Relaxed structures: Hf2Ni2Sn

Films of Hf2Ni2Sn with (100) faces were cut to different thicknesses. Each has the bulk's composition, and bare surfaces. The in-plane lattice was held at the bulk's, and all atoms relaxed.

Hf2Ni2Sn (P42/mnm), relaxed in r2SCAN:
{"group": "P4_2/mnm", "cell": {"a": 7.016, "c": 6.748}, "sites": [["Hf", "4f", 0.1519, 0.1519, 0], ["Hf", "4g", 0.1808, 0.1808, 0.5], ["Ni", "8j", 0.1266, 0.8734, 0.2864], ["Sn", "4d", 0, 0.5, 0.25]]}

Hf2Ni2Sn (P42/mnm), relaxed in PBEsol:
{"group": "P4_2/mnm", "cell": {"a": 6.985, "c": 6.693}, "sites": [["Hf", "4f", 0.1518, 0.1518, 0], ["Hf", "4g", 0.182, 0.182, 0.5], ["Ni", "8j", 0.1264, 0.8736, 0.2864], ["Sn", "4d", 0, 0.5, 0.25]]}

The (100) surface of Hf2Ni2Sn (P42/mnm), 3.5 Å film, relaxed in r2SCAN:
10
Lattice="7.0154 0 0 0 6.7493 0 0 0 15.5433" pbc="T T F"
Hf 2.342 0 6.85
Hf 2.342 3.375 6.85
Ni 4.414 1.687 6.872
Ni 4.414 5.062 6.872
Sn 0 1.687 7.772
Sn 0 5.062 7.772
Hf 4.673 0 8.694
Ni 2.601 1.687 8.671
Hf 4.673 3.375 8.694
Ni 2.601 5.062 8.671

The (100) surface of Hf2Ni2Sn (P42/mnm), 3.5 Å film, relaxed in PBEsol:
10
Lattice="6.9852 0 0 0 6.693 0 0 0 15.5433" pbc="T T F"
Hf 2.347 0 6.832
Hf 2.347 3.347 6.832
Ni 4.414 1.673 6.892
Ni 4.414 5.02 6.892
Sn 0 1.673 7.772
Sn 0 5.02 7.772
Hf 4.638 0 8.712
Ni 2.572 1.673 8.651
Hf 4.638 3.347 8.712
Ni 2.572 5.02 8.651

The (100) surface of Hf2Ni2Sn (P42/mnm), 7.0 Å film, relaxed in r2SCAN:
20
Lattice="7.0154 0 0 0 6.7493 0 0 0 19.0361" pbc="T T F"
Hf 2.423 0 6.686
Ni 4.373 1.705 6.928
Hf 2.358 3.375 6.896
Ni 4.373 5.044 6.928
Sn 6.975 1.697 7.59
Sn 6.975 5.052 7.59
Ni 2.632 1.465 8.678
Ni 2.632 5.284 8.678
Hf 4.793 0 8.974
Hf 4.561 3.375 8.952
Hf 1.053 0 10.084
Hf 1.286 3.375 10.062
Ni 6.139 1.91 10.358
Ni 6.139 4.839 10.358
Sn 3.467 1.677 11.447
Sn 3.467 5.072 11.447
Hf 5.866 0 12.14
Ni 0.865 1.67 12.108
Ni 0.865 5.08 12.108
Hf 5.931 3.375 12.35

The (100) surface of Hf2Ni2Sn (P42/mnm), 7.0 Å film, relaxed in PBEsol:
20
Lattice="6.9852 0 0 0 6.693 0 0 0 19.0361" pbc="T T F"
Hf 2.412 0 6.689
Ni 4.36 1.683 6.946
Hf 2.353 3.347 6.9
Ni 4.36 5.01 6.946
Sn 6.942 1.684 7.595
Sn 6.942 5.009 7.595
Ni 2.617 1.465 8.676
Ni 2.617 5.228 8.676
Hf 4.767 0 8.981
Hf 4.542 3.347 8.959
Hf 1.049 0 10.077
Hf 1.275 3.347 10.056
Ni 6.11 1.882 10.361
Ni 6.11 4.811 10.361
Sn 3.449 1.662 11.441
Sn 3.449 5.031 11.441
Hf 5.845 0 12.136
Ni 0.867 1.663 12.09
Ni 0.867 5.03 12.09
Hf 5.905 3.347 12.347

The (100) surface of Hf2Ni2Sn (P42/mnm), 10.5 Å film, relaxed in r2SCAN:
30
Lattice="7.0154 0 0 0 6.7493 0 0 0 22.529" pbc="T T F"
Hf 2.434 0 6.67
Ni 4.365 1.712 6.923
Hf 2.356 3.375 6.882
Ni 4.365 5.038 6.923
Sn 6.98 1.666 7.594
Sn 6.98 5.083 7.594
Ni 2.624 1.452 8.66
Ni 2.624 5.297 8.66
Hf 4.588 3.375 8.919
Hf 4.824 0 8.961
Hf 1.227 3.375 9.995
Hf 1.049 0 10.168
Ni 6.131 1.902 10.375
Ni 6.131 4.847 10.375
Sn 3.508 1.65 11.264
Sn 3.508 5.099 11.264
Ni 0.885 1.902 12.154
Ni 0.885 4.847 12.154
Hf 5.967 0 12.361
Hf 5.789 3.375 12.533
Hf 2.191 0 13.568
Hf 2.428 3.375 13.61
Ni 4.392 1.452 13.869
Ni 4.392 5.297 13.869
Sn 0.036 1.666 14.935
Sn 0.036 5.083 14.935
Ni 2.65 1.712 15.606
Hf 4.66 3.375 15.647
Ni 2.65 5.038 15.606
Hf 4.581 0 15.859

The (100) surface of Hf2Ni2Sn (P42/mnm), 10.5 Å film, relaxed in PBEsol:
30
Lattice="6.9852 0 0 0 6.693 0 0 0 22.529" pbc="T T F"
Hf 2.427 0 6.677
Hf 2.351 3.347 6.898
Ni 4.357 1.692 6.95
Ni 4.357 5.001 6.95
Sn 6.951 1.652 7.602
Sn 6.951 5.041 7.602
Ni 2.613 1.444 8.668
Ni 2.613 5.249 8.668
Hf 4.571 3.347 8.933
Hf 4.806 0 8.972
Hf 1.223 3.347 9.994
Hf 1.041 0 10.169
Ni 6.107 1.88 10.38
Ni 6.107 4.813 10.38
Sn 3.493 1.634 11.264
Sn 3.493 5.059 11.264
Ni 0.878 1.88 12.149
Ni 0.878 4.813 12.149
Hf 5.944 0 12.36
Hf 5.762 3.347 12.535
Hf 2.179 0 13.557
Hf 2.414 3.347 13.596
Ni 4.372 1.444 13.861
Ni 4.372 5.249 13.861
Sn 0.034 1.652 14.927
Sn 0.034 5.041 14.927
Ni 2.628 1.692 15.579
Hf 4.634 3.347 15.631
Ni 2.628 5.001 15.579
Hf 4.558 0 15.852

The (100) surface of Hf2Ni2Sn (P42/mnm), 14.0 Å film, relaxed in r2SCAN:
40
Lattice="7.0154 0 0 0 6.7493 0 0 0 26.0218" pbc="T T F"
Hf 2.448 0 6.651
Ni 4.368 1.721 6.911
Hf 2.359 3.375 6.872
Ni 4.368 5.029 6.911
Sn 6.98 1.669 7.597
Sn 6.98 5.08 7.597
Ni 2.623 1.442 8.646
Ni 2.623 5.307 8.646
Hf 4.576 3.375 8.919
Hf 4.828 0 8.952
Hf 1.239 3.375 9.991
Hf 1.049 0 10.158
Ni 6.136 1.908 10.361
Ni 6.136 4.841 10.361
Sn 3.501 1.669 11.268
Sn 3.501 5.08 11.268
Ni 0.883 1.922 12.145
Ni 0.883 4.828 12.145
Hf 5.939 0 12.31
Hf 5.75 3.375 12.516
Hf 2.242 0 13.506
Hf 2.431 3.375 13.712
Ni 4.391 1.453 13.877
Ni 4.391 5.296 13.877
Sn 7.009 1.706 14.754
Sn 7.009 5.043 14.754
Ni 2.628 1.466 15.661
Ni 2.628 5.283 15.661
Hf 4.557 3.375 15.864
Hf 4.747 0 16.031
Hf 1.068 0 17.103
Hf 1.32 3.375 17.07
Ni 6.131 1.932 17.376
Ni 6.131 4.817 17.376
Sn 3.473 1.706 18.424
Sn 3.473 5.044 18.424
Hf 5.867 0 19.15
Ni 0.86 1.654 19.111
Ni 0.86 5.095 19.111
Hf 5.956 3.375 19.371

The (100) surface of Hf2Ni2Sn (P42/mnm), 14.0 Å film, relaxed in PBEsol:
40
Lattice="6.9852 0 0 0 6.693 0 0 0 26.0218" pbc="T T F"
Hf 2.438 0 6.666
Ni 4.357 1.701 6.947
Hf 2.351 3.347 6.896
Ni 4.357 4.992 6.947
Sn 6.95 1.656 7.611
Sn 6.95 5.037 7.611
Ni 2.61 1.434 8.662
Ni 2.61 5.259 8.662
Hf 4.556 3.347 8.941
Hf 4.809 0 8.972
Hf 1.236 3.347 9.993
Hf 1.042 0 10.169
Ni 6.111 1.886 10.373
Ni 6.111 4.807 10.373
Sn 3.483 1.653 11.274
Sn 3.483 5.04 11.274
Ni 0.876 1.907 12.147
Ni 0.876 4.786 12.147
Hf 5.914 0 12.313
Hf 5.715 3.347 12.523
Hf 2.222 0 13.498
Hf 2.421 3.347 13.708
Ni 4.368 1.439 13.875
Ni 4.368 5.254 13.875
Sn 6.976 1.693 14.748
Sn 6.976 5 14.748
Ni 2.618 1.46 15.649
Ni 2.618 5.233 15.649
Hf 4.535 3.347 15.853
Hf 4.729 0 16.029
Hf 1.064 0 17.08
Hf 1.316 3.347 17.05
Ni 6.103 1.913 17.359
Ni 6.103 4.78 17.359
Sn 3.457 1.691 18.41
Sn 3.457 5.002 18.41
Hf 5.844 0 19.126
Ni 0.865 1.645 19.075
Ni 0.865 5.048 19.075
Hf 5.931 3.347 19.356
